Relaxed structures: CdS

Films of CdS with (110) faces were cut to different thicknesses. Each has the bulk's composition, and bare surfaces. The in-plane lattice was held at the bulk's, and all atoms relaxed.

The (110) surface of CdS (F-43m), 6.3 Å film, relaxed in PBE (GPAW):
6
Lattice="5.9159 0 0 0 4.1832 0 0 0 17.1832" pbc="T T F"
S 4.404 0 6.373
Cd 3.176 2.092 6.87
Cd 5.71 0 8.592
S 1.315 2.092 8.592
Cd 3.176 2.092 10.313
S 4.404 0 10.81

The (110) surface of CdS (F-43m), 10.5 Å film, relaxed in PBE (GPAW):
10
Lattice="5.9159 0 0 0 4.1832 0 0 0 21.3663" pbc="T T F"
S 4.441 0 6.357
Cd 3.251 2.092 6.938
Cd 5.799 0 8.506
S 1.373 2.092 8.603
S 4.373 0 10.683
Cd 2.873 2.092 10.683
S 1.373 2.092 12.764
Cd 5.799 0 12.86
Cd 3.251 2.092 14.429
S 4.441 0 15.01

The (110) surface of CdS (F-43m), 14.6 Å film, relaxed in PBE (GPAW):
14
Lattice="5.9159 0 0 0 4.1832 0 0 0 25.5495" pbc="T T F"
S 4.461 0 6.348
Cd 3.277 2.092 6.946
Cd 5.837 0 8.483
S 1.404 2.092 8.615
S 4.388 0 10.652
Cd 2.9 2.092 10.715
Cd 5.829 0 12.775
S 1.4 2.092 12.775
Cd 2.9 2.092 14.834
S 4.388 0 14.897
S 1.404 2.092 16.934
Cd 5.837 0 17.067
Cd 3.277 2.092 18.603
S 4.461 0 19.201

The (110) surface of CdS (F-43m), 18.8 Å film, relaxed in PBE (GPAW):
18
Lattice="5.9159 0 0 0 4.1832 0 0 0 29.7327" pbc="T T F"
S 4.474 0 6.344
Cd 3.292 2.092 6.947
Cd 5.854 0 8.476
S 1.419 2.092 8.618
S 4.402 0 10.643
Cd 2.914 2.092 10.722
Cd 5.852 0 12.754
S 1.42 2.092 12.785
S 4.39 0 14.866
Cd 2.91 2.092 14.866
S 1.42 2.092 16.948
Cd 5.852 0 16.979
Cd 2.914 2.092 19.011
S 4.402 0 19.089
S 1.419 2.092 21.115
Cd 5.854 0 21.257
Cd 3.292 2.092 22.785
S 4.474 0 23.388
